Relaxed structures from a DFT study of As on Te's site in Sb2Te3 (R-3m)

They can include metastable forms and reference structures, such as a clean host or a free molecule. Learned potentials proposed many of the starting structures, and made any amorphous part.

A periodic cell (AsSb20Te29, charge -1), relaxed in r2SCAN+rVV10:
50
Lattice="10.7161 -3.7122 0 -4.2864 2.4748 -10.3073 0 14.8487 0" pbc="T T T"
Sb 6.429 1.109 -8.498
Sb 4.378 12.43 -8.469
Sb -2.258 16.152 -8.49
Sb 2.139 8.679 -8.353
Sb 2.122 1.222 -8.308
Sb 4.308 4.933 -8.331
Sb 0.006 4.954 -8.331
Sb -2.151 8.646 -8.332
Sb 6.44 8.656 -8.332
Sb 0.018 12.371 -8.325
Te 4.288 0.008 -6.676
Te 6.416 3.634 -6.706
Te -2.18 3.718 -6.675
Te 2.188 11.183 -6.689
Te 6.416 11.178 -6.677
Te -0.083 14.887 -6.699
Te 2.125 3.729 -6.619
Te -0.02 7.442 -6.63
Te 4.267 7.443 -6.63
Te -2.16 11.151 -6.622
Te 8.595 2.459 -3.697
Te 2.169 6.159 -3.692
Te 6.458 6.172 -3.685
Te 4.31 9.881 -3.696
Te 6.508 -1.278 -3.619
Te 0.015 2.43 -3.636
Te 4.243 2.429 -3.633
Te 8.613 9.89 -3.643
Te 0.019 9.967 -3.62
Te 2.142 13.603 -3.638
Sb 6.405 1.238 -2.007
Sb -0.012 4.944 -1.987
Sb 4.292 4.923 -1.976
Sb 8.585 4.962 -1.996
Sb 2.12 8.677 -1.999
Sb 6.426 8.661 -1.982
Sb 4.305 12.388 -1.998
Sb 8.686 -2.544 -1.83
Sb 2.036 1.161 -1.828
Sb -0.001 12.514 -1.813
Te 4.3 0.002 -0.009
Te 8.569 0.003 -0.007
Te 2.151 3.721 -0.006
Te 6.432 3.711 -0.003
Te 0.004 7.423 -0.004
Te 4.289 7.423 -0.004
Te 8.57 7.412 -0.004
Te 2.147 11.131 -0.008
Te 6.418 11.137 -0.002
As 0.001 14.847 -0.013

A periodic cell (AsSb20Te29, charge +1), relaxed in r2SCAN+rVV10:
50
Lattice="10.7161 -3.7122 0 -4.2864 2.4748 -10.3073 0 14.8487 0" pbc="T T T"
Te 0.152 2.403 -10.277
Te -0.018 9.855 -10.303
Te 4.313 9.955 -10.282
Te 2.026 13.552 -10.302
Te 4.255 2.446 -10.225
Te -2.073 6.138 -10.249
Te 6.434 6.196 -10.248
Sb 6.459 1.203 -8.455
Sb 2.194 8.657 -8.434
Sb -0.162 12.316 -8.424
Sb 0.07 4.937 -8.277
Sb 4.289 4.923 -8.34
Sb -2.097 8.578 -8.309
Sb 6.381 8.653 -8.285
Sb -2.164 16.141 -8.328
Sb 2.185 1.222 -8.228
Sb 4.289 12.404 -8.209
Te 6.468 3.576 -6.695
Te 2.161 11.192 -6.697
Te -0.199 14.901 -6.698
Te -2.083 3.705 -6.592
Te 0.055 7.435 -6.638
Te 4.26 7.407 -6.623
Te -2.209 11.099 -6.61
Te 6.376 11.17 -6.576
Te 4.293 0.053 -6.505
Te 2.13 3.666 -6.543
Te 6.221 -1.218 -3.858
Te 4.486 2.54 -3.752
Te 2.149 13.598 -3.756
Te 6.483 6.151 -3.683
Te 4.276 9.814 -3.697
Te 8.472 9.899 -3.711
Te 8.73 2.484 -3.627
Te 2.134 6.091 -3.633
Te 0.035 10.023 -3.622
Te 0.012 2.182 -3.216
Sb 6.513 1.261 -2.112
Sb 8.152 -2.534 -1.964
Sb 4.351 4.939 -2.024
Sb 6.377 8.605 -1.96
Sb 2.082 8.697 -2.003
Sb 4.229 12.291 -2.011
Sb -0.053 12.818 -1.983
Sb 2.539 1.07 -1.88
Sb 8.652 5.02 -1.925
Sb 0.023 4.948 -1.823
As -0.008 0.656 -0.889
Te 6.473 3.675 -0.001
Te 2.086 11.124 -0.023

A periodic cell (AsSb20Te29, charge -1), relaxed in r2SCAN+rVV10:
50
Lattice="10.7161 -3.7122 0 -4.2864 2.4748 -10.3073 0 14.8487 0" pbc="T T T"
Te 6.428 -1.231 -10.277
Te 0.001 2.472 -10.288
Te 4.29 2.472 -10.291
Te 2.136 6.158 -10.278
Te -4.279 9.898 -10.304
Te 0.007 9.895 -10.298
Te -2.123 13.62 -10.283
Te 2.144 13.605 -10.285
Sb 2.152 8.602 -8.35
Sb 6.489 8.69 -8.357
Sb -2.178 16.106 -8.375
Sb 2.118 1.227 -8.315
Sb 6.423 1.217 -8.305
Sb 0 4.924 -8.322
Sb 4.286 4.962 -8.324
Sb -2.138 8.647 -8.322
Sb 0.024 12.381 -8.316
Sb 4.282 12.377 -8.325
Te 4.276 0.007 -6.596
Te -2.175 3.712 -6.591
Te 2.122 3.725 -6.616
Te 6.405 3.724 -6.611
Te -0.023 7.435 -6.621
Te 4.281 7.442 -6.627
Te -2.155 11.136 -6.631
Te 2.136 11.13 -6.629
Te 6.42 11.16 -6.63
Te -0.017 14.871 -6.617
Te 4.303 2.421 -3.691
Te 8.594 2.411 -3.694
Te -0.011 2.461 -3.683
Te 6.447 6.168 -3.652
Te 4.337 9.898 -3.688
Te 8.585 9.898 -3.665
Te 2.183 13.599 -3.694
As 6.448 -1.232 -3.606
Te 2.176 6.177 -3.637
Te 0.015 9.896 -3.637
Sb 8.412 -2.365 -2.078
Sb 6.429 1.073 -2.084
Sb 4.434 12.469 -2.115
Sb 2.119 1.231 -1.983
Sb -0.008 4.948 -1.951
Sb 8.561 4.928 -1.963
Sb 6.44 8.675 -1.961
Sb 4.292 4.927 -1.946
Sb 2.157 8.689 -1.948
Sb 0.007 12.396 -1.941
Te 2.141 3.696 -0.002
Te 8.581 7.415 -0.007

A periodic cell (AsSb20Te29, charge +1), relaxed in r2SCAN+rVV10:
50
Lattice="10.7161 -3.7122 0 -4.2864 2.4748 -10.3073 0 14.8487 0" pbc="T T T"
Te 4.215 2.506 -10.272
Te 6.424 6.246 -10.288
Te 4.31 9.948 -10.281
Te -4.238 17.281 -10.259
Te 2.068 13.574 -10.232
Sb 6.405 1.249 -8.42
Sb 0.013 5.018 -8.371
Sb 2.135 8.629 -8.41
Sb -2.136 16.115 -8.406
Sb 4.266 4.925 -8.285
Sb -2.15 8.635 -8.348
Sb 4.301 12.343 -8.27
Sb 2.154 1.172 -8.162
Sb 6.403 8.628 -8.224
Sb 0.017 12.33 -8.249
Te -2.184 3.818 -6.772
Te -0.001 7.453 -6.656
Te 4.303 0.001 -6.552
Te 2.063 3.738 -6.594
Te 6.408 3.712 -6.643
Te 4.241 7.447 -6.604
Te -2.172 11.133 -6.597
Te 2.13 11.143 -6.594
Te 6.473 11.215 -6.616
Te -0.042 14.849 -6.574
As 7.34 -1.075 -3.816
Te -0.703 2.681 -3.798
Te 4.349 2.392 -3.71
Te 8.649 2.65 -3.677
Te 2.113 6.099 -3.681
Te 6.424 6.185 -3.684
Te 4.304 9.848 -3.679
Te 0.004 9.891 -3.688
Te 2.191 13.548 -3.656
Te 8.546 9.906 -3.626
Sb 6.655 1.147 -2.2
Sb 4.307 4.887 -1.977
Sb 2.105 8.563 -2.029
Sb -0.04 12.379 -2.004
Sb 2.353 1.081 -1.902
Sb -0.092 5.023 -1.899
Sb 8.54 5.051 -1.948
Sb 6.412 8.63 -1.945
Sb 4.189 12.162 -1.89
Sb 8.45 -2.552 -1.804
Te 4.338 0.01 -0.106
Te 2.167 11.104 -0.06
Te 2.118 3.723 -0.013
Te 6.447 3.725 -0.012
Te 4.263 7.404 -0.004

A periodic cell (AsSb38Te56, charge -1), relaxed in r2SCAN+rVV10:
95
Lattice="-4.2864 9.8991 -10.3073 -15.0026 3.7122 0 -4.2864 12.3739 10.3073" pbc="T T T"
Sb -17.128 12.377 -8.319
Sb -12.876 12.362 -8.33
Sb -8.568 12.368 -8.324
Te -4.285 7.44 -6.624
Te -15.005 11.131 -6.638
Te -10.721 11.13 -6.636
Te -6.414 11.12 -6.622
Te -17.163 14.836 -6.628
Te -12.862 14.846 -6.643
Te -8.577 14.842 -6.634
Te -10.7 6.196 -3.696
Te -6.398 6.203 -3.716
Te -17.167 9.918 -3.721
Te -12.855 9.903 -3.691
Te -8.545 9.911 -3.717
Te -15.037 13.621 -3.724
Te -10.729 13.605 -3.691
Te -6.426 13.574 -3.722
Te -17.146 17.281 -3.726
Te -12.86 17.315 -3.696
Te -8.562 17.309 -3.69
As -4.288 9.895 -3.649
Sb -6.272 8.753 -2.13
Sb -17.302 12.461 -2.135
Sb -19.292 15.904 -2.136
Sb -12.851 4.96 -1.993
Sb -8.545 4.978 -1.989
Sb -4.279 4.959 -1.989
Sb -15.011 8.694 -1.992
Sb -10.685 8.668 -1.988
Sb -12.893 12.374 -1.993
Sb -8.568 12.373 -2.001
Sb -15.017 16.07 -2.002
Sb -10.717 16.084 -1.995
Sb -6.411 16.061 -1.987
Sb -17.163 19.764 -1.996
Sb -12.858 19.793 -1.992
Sb -8.567 19.794 -1.99
Te -10.708 3.709 -0.025
Te -6.422 3.703 -0.014
Te -2.144 3.713 -0.018
Te -12.862 7.432 -0.027
Te -8.575 7.425 0.012
Te -4.292 7.423 -0.007
Te -15.017 11.142 0.006
Te -10.726 11.145 -0.019
Te -6.435 11.133 -0.011
Te -17.15 14.846 -0.005
Te -12.865 14.845 -0.011
Te -8.574 14.847 -0.008
Te -19.288 18.542 0.006
Te -15.004 18.552 -0.012
Te -10.714 18.555 -0.01
Te -21.431 22.259 -0.026
Te -17.145 22.257 -0.023
Te -12.858 22.269 -0.014
Sb -10.683 6.222 1.944
Sb -12.907 9.919 1.927
Sb -19.294 20.975 1.92
Sb -14.987 6.177 1.99
Sb -6.433 6.185 1.955
Sb -17.157 9.901 1.951
Sb -8.591 9.889 1.963
Sb -4.302 9.892 1.962
Sb -15.021 13.604 1.952
Sb -10.727 13.604 1.983
Sb -6.436 13.59 1.951
Sb -17.157 17.307 1.954
Sb -12.869 17.314 1.973
Sb -8.568 17.321 1.984
Sb -15.01 21.022 1.969
Sb -10.706 21.031 1.969
Te -15.008 8.659 3.67
Te -10.724 8.662 3.664
Te -6.436 8.656 3.67
Te -17.155 12.369 3.67
Te -12.868 12.369 3.672
Te -8.583 12.37 3.676
Te -19.297 16.081 3.67
Te -15.006 16.082 3.673
Te -10.719 16.084 3.679
Te -6.429 16.078 3.669
Te -17.151 19.795 3.668
Te -12.858 19.797 3.673
Te -15 11.122 6.609
Te -10.72 11.118 6.613
Te -6.426 11.133 6.612
Te -17.14 14.849 6.612
Te -12.848 14.857 6.614
Te -8.568 14.85 6.614
Te -19.286 18.575 6.616
Sb -14.993 13.618 8.316
Sb -10.71 13.604 8.309
Sb -6.421 13.614 8.32
Te -19.282 16.083 10.287

A periodic cell (AsSb20Te29, charge -1), relaxed in HSE06:
50
Lattice="10.7161 -3.7122 0 -4.2864 2.4748 -10.3073 0 14.8487 0" pbc="T T T"
Te 6.439 -1.238 -10.273
Te -0.002 2.473 -10.282
Te 4.292 2.473 -10.292
Te -2.146 6.174 -10.304
Te 2.139 6.172 -10.273
Te -4.279 9.896 -10.305
Te 0.004 9.89 -10.301
Te -2.135 13.616 -10.28
Te 2.149 13.605 -10.28
Sb 2.158 8.596 -8.355
Sb 6.49 8.689 -8.366
Sb -2.183 16.104 -8.388
Sb 2.123 1.226 -8.318
Sb 6.419 1.213 -8.315
Sb 0.006 4.926 -8.333
Sb 4.285 4.956 -8.333
Sb -2.13 8.649 -8.326
Sb 0.025 12.377 -8.326
Sb 4.287 12.369 -8.332
Te -0.019 7.432 -6.651
Te 4.276 7.426 -6.656
Te -2.156 11.135 -6.659
Te 2.138 11.14 -6.662
Te 6.422 11.15 -6.658
Te -0.009 14.861 -6.657
Te 4.281 -0.004 -6.635
Te -2.172 3.712 -6.637
Te 2.122 3.723 -6.649
Te 6.416 3.724 -6.649
Te 4.3 2.421 -3.652
Te 8.592 2.419 -3.652
Te 4.336 9.905 -3.654
Te 2.187 13.609 -3.659
As 6.44 -1.234 -3.584
Te -0.012 2.467 -3.648
Te 2.171 6.18 -3.607
Te 6.445 6.169 -3.623
Te 0.011 9.898 -3.612
Te 8.577 9.903 -3.63
Sb 8.408 -2.354 -2.07
Sb 6.427 1.064 -2.079
Sb 4.435 12.472 -2.101
Sb 2.116 1.236 -1.971
Sb 8.558 4.935 -1.954
Sb 6.436 8.678 -1.955
Sb -0.011 4.948 -1.944
Sb 4.289 4.931 -1.939
Sb 2.157 8.692 -1.943
Sb 0.006 12.399 -1.933
Te 8.579 7.416 -0.008

A periodic cell (AsSb20Te29, net moment 1 μB), relaxed in HSE06:
50
Lattice="10.7161 -3.7122 0 -4.2864 2.4748 -10.3073 0 14.8487 0" pbc="T T T"
Te 6.431 -1.236 -10.279
Te -0.001 2.472 -10.285
Te 4.292 2.472 -10.291
Te -2.141 6.175 -10.304
Te 2.138 6.167 -10.277
Te -4.28 9.896 -10.305
Te 0.004 9.891 -10.301
Te -2.131 13.618 -10.282
Te 2.144 13.606 -10.286
Sb 6.479 8.681 -8.355
Sb -2.184 16.102 -8.373
Sb 2.121 1.223 -8.307
Sb 6.418 1.212 -8.307
Sb -0.005 4.921 -8.316
Sb 4.282 4.952 -8.324
Sb -2.142 8.645 -8.314
Sb 2.151 8.599 -8.347
Sb 0.018 12.375 -8.316
Sb 4.277 12.367 -8.322
Te 6.419 11.151 -6.651
Te 4.28 0.001 -6.616
Te -2.173 3.713 -6.61
Te 2.131 3.719 -6.631
Te 6.409 3.716 -6.635
Te -0.019 7.428 -6.641
Te 4.281 7.433 -6.644
Te -2.155 11.139 -6.644
Te 2.135 11.132 -6.647
Te -0.016 14.863 -6.64
Te 4.304 2.422 -3.67
Te 8.592 2.418 -3.673
Te -0.007 2.466 -3.663
Te 4.325 9.907 -3.667
Te 2.18 13.602 -3.672
As 6.446 -1.223 -3.584
Te 2.173 6.181 -3.622
Te 6.445 6.173 -3.637
Te 0.012 9.899 -3.624
Te 8.579 9.906 -3.648
Sb 8.425 -2.363 -2.087
Sb 6.431 1.088 -2.085
Sb 4.441 12.473 -2.111
Sb 2.127 1.235 -1.977
Sb 4.298 4.935 -1.951
Sb 8.567 4.934 -1.968
Sb -0.002 4.953 -1.954
Sb 2.161 8.69 -1.952
Sb 6.439 8.681 -1.966
Sb 0.012 12.397 -1.946
Te 8.577 7.415 -0.007

A periodic cell (AsSb20Te29, charge +1), relaxed in HSE06:
50
Lattice="10.7161 -3.7122 0 -4.2864 2.4748 -10.3073 0 14.8487 0" pbc="T T T"
Te 4.225 2.512 -10.279
Te 6.431 6.247 -10.29
Te -0.026 9.876 -10.306
Te 4.306 9.946 -10.282
Te 2.069 13.578 -10.238
Te -4.229 17.277 -10.249
Sb 6.42 1.245 -8.439
Sb 0.001 5.017 -8.379
Sb -2.145 8.626 -8.359
Sb 2.13 8.617 -8.432
Sb -2.151 16.127 -8.421
Sb 4.274 4.908 -8.3
Sb 4.295 12.335 -8.274
Sb 2.15 1.164 -8.154
Sb 6.399 8.607 -8.216
Sb 0.034 12.33 -8.245
Te -2.184 3.812 -6.788
Te 6.406 3.708 -6.679
Te 0.001 7.446 -6.683
Te 6.472 11.204 -6.663
Te 4.286 0.016 -6.596
Te 2.077 3.752 -6.639
Te 4.256 7.445 -6.64
Te -2.17 11.127 -6.621
Te 2.132 11.139 -6.615
Te -0.028 14.842 -6.605
As 7.35 -1.047 -3.791
Te -0.738 2.734 -3.79
Te 4.374 2.392 -3.671
Te -0.001 9.894 -3.662
Te 8.652 2.649 -3.647
Te 2.109 6.115 -3.65
Te 6.428 6.189 -3.65
Te 4.286 9.825 -3.646
Te 8.539 9.91 -3.591
Te 2.181 13.527 -3.633
Sb 6.681 1.157 -2.183
Sb 4.313 4.894 -1.965
Sb 2.088 8.556 -2.023
Sb -0.051 12.383 -1.996
Sb 2.395 1.053 -1.892
Sb -0.1 5.037 -1.884
Sb 8.539 5.057 -1.94
Sb 6.411 8.631 -1.925
Sb 4.146 12.123 -1.865
Sb 8.448 -2.536 -1.805
Te 4.333 0.013 -0.11
Te 2.168 11.112 -0.067
Te 2.119 3.734 -0.006
Te 6.443 3.741 -0.01

A periodic cell (AsSb20Te29, charge -1), relaxed in DD-RSH-CAM:
50
Lattice="10.7161 -3.7122 0 -4.2864 2.4748 -10.3073 0 14.8487 0" pbc="T T T"
Te 6.435 -1.235 -10.274
Te -0.001 2.473 -10.284
Te 4.291 2.473 -10.292
Te -2.146 6.174 -10.305
Te 2.139 6.167 -10.275
Te -4.279 9.897 -10.305
Te 0.004 9.89 -10.301
Te -2.129 13.619 -10.282
Te 2.148 13.606 -10.281
Sb 6.488 8.69 -8.357
Sb -2.182 16.105 -8.38
Sb 2.125 1.228 -8.31
Sb 6.42 1.215 -8.306
Sb 0.004 4.927 -8.323
Sb 4.285 4.957 -8.325
Sb -2.132 8.65 -8.319
Sb 2.157 8.599 -8.349
Sb 0.023 12.378 -8.318
Sb 4.287 12.37 -8.325
Te 4.28 -0.003 -6.599
Te -2.174 3.711 -6.601
Te 2.121 3.724 -6.616
Te 6.412 3.725 -6.615
Te -0.02 7.433 -6.618
Te 4.277 7.431 -6.623
Te -2.158 11.137 -6.627
Te 2.136 11.137 -6.63
Te 6.421 11.154 -6.625
Te -0.014 14.866 -6.623
Te 4.301 2.421 -3.688
Te 8.596 2.418 -3.688
Te -0.009 2.466 -3.682
Te 6.447 6.168 -3.655
Te 4.337 9.899 -3.689
Te 8.581 9.899 -3.664
Te 2.184 13.605 -3.693
As 6.441 -1.234 -3.606
Te 2.173 6.179 -3.639
Te 0.013 9.898 -3.643
Sb 8.412 -2.358 -2.08
Sb 6.428 1.07 -2.087
Sb 4.431 12.467 -2.11
Sb 2.117 1.235 -1.98
Sb -0.01 4.947 -1.952
Sb 8.559 4.932 -1.963
Sb 2.157 8.691 -1.951
Sb 6.437 8.676 -1.963
Sb 4.29 4.929 -1.948
Sb 0.007 12.398 -1.94
Te 8.578 7.415 -0.008

A periodic cell (AsSb20Te29, net moment 1 μB), relaxed in DD-RSH-CAM:
50
Lattice="10.7161 -3.7122 0 -4.2864 2.4748 -10.3073 0 14.8487 0" pbc="T T T"
Te 6.435 -1.239 -10.276
Te -0.001 2.472 -10.284
Te 4.294 2.472 -10.291
Te -2.141 6.176 -10.302
Te 2.138 6.17 -10.273
Te -4.28 9.895 -10.305
Te 0.003 9.892 -10.303
Te -2.139 13.616 -10.28
Te 2.146 13.605 -10.284
Sb -2.188 16.101 -8.369
Sb 2.121 1.224 -8.295
Sb 6.413 1.214 -8.299
Sb -0.006 4.925 -8.307
Sb 4.278 4.95 -8.315
Sb -2.14 8.648 -8.304
Sb 2.15 8.598 -8.338
Sb 6.478 8.686 -8.347
Sb 0.015 12.378 -8.307
Sb 4.276 12.365 -8.313
Te 4.281 -0.002 -6.585
Te -2.176 3.711 -6.583
Te 2.124 3.72 -6.597
Te 6.411 3.721 -6.602
Te -0.022 7.431 -6.603
Te 4.275 7.431 -6.612
Te -2.16 11.142 -6.611
Te 2.132 11.141 -6.612
Te 6.417 11.154 -6.614
Te -0.013 14.863 -6.606
Te 4.304 2.419 -3.7
Te 8.595 2.42 -3.703
Te -0.003 2.462 -3.697
Te 2.174 6.178 -3.657
Te 6.447 6.17 -3.672
Te 0.011 9.897 -3.661
Te 4.332 9.907 -3.699
Te 8.577 9.905 -3.684
Te 2.186 13.605 -3.706
As 6.447 -1.23 -3.621
Sb 8.426 -2.363 -2.1
Sb 6.433 1.08 -2.1
Sb 4.443 12.472 -2.12
Sb 2.127 1.232 -1.982
Sb -0.002 4.949 -1.963
Sb 4.3 4.936 -1.957
Sb 8.567 4.935 -1.974
Sb 2.164 8.691 -1.963
Sb 6.442 8.679 -1.975
Sb 0.017 12.397 -1.955
Te 8.577 7.417 -0.007

A periodic cell (AsSb20Te29, charge +1), relaxed in DD-RSH-CAM:
50
Lattice="10.7161 -3.7122 0 -4.2864 2.4748 -10.3073 0 14.8487 0" pbc="T T T"
Te 4.215 2.509 -10.273
Te 6.429 6.248 -10.287
Te 4.31 9.949 -10.281
Te -4.231 17.277 -10.251
Te 2.065 13.578 -10.234
Sb 6.41 1.243 -8.423
Sb 0.006 5.017 -8.372
Sb 2.132 8.62 -8.414
Sb -2.136 16.123 -8.416
Sb 4.27 4.922 -8.288
Sb -2.144 8.634 -8.35
Sb 4.301 12.344 -8.26
Sb 2.145 1.176 -8.158
Sb 6.41 8.622 -8.226
Sb 0.018 12.331 -8.248
Te -2.182 3.817 -6.768
Te 6.41 3.71 -6.655
Te -0.001 7.449 -6.651
Te 4.283 0.021 -6.568
Te 2.064 3.748 -6.609
Te 4.258 7.448 -6.618
Te -2.175 11.125 -6.592
Te 2.126 11.134 -6.587
Te 6.484 11.203 -6.636
Te -0.05 14.847 -6.587
As 7.34 -1.067 -3.817
Te -0.717 2.727 -3.802
Te 4.363 2.389 -3.705
Te 8.653 2.626 -3.68
Te 2.108 6.105 -3.673
Te 6.427 6.19 -3.687
Te 4.296 9.839 -3.68
Te 0.005 9.892 -3.697
Te 2.191 13.54 -3.67
Te 8.544 9.902 -3.616
Sb 6.661 1.146 -2.191
Sb 4.31 4.895 -1.975
Sb 8.54 5.045 -1.951
Sb 2.099 8.57 -2.024
Sb -0.033 12.378 -2.001
Sb 2.38 1.06 -1.889
Sb -0.096 5.034 -1.886
Sb 6.408 8.63 -1.937
Sb 4.152 12.144 -1.872
Sb 8.459 -2.544 -1.803
Te 4.344 0.007 -0.102
Te 2.157 11.105 -0.055
Te 2.119 3.729 -0.009
Te 6.444 3.729 -0.013
Te 4.26 7.402 0
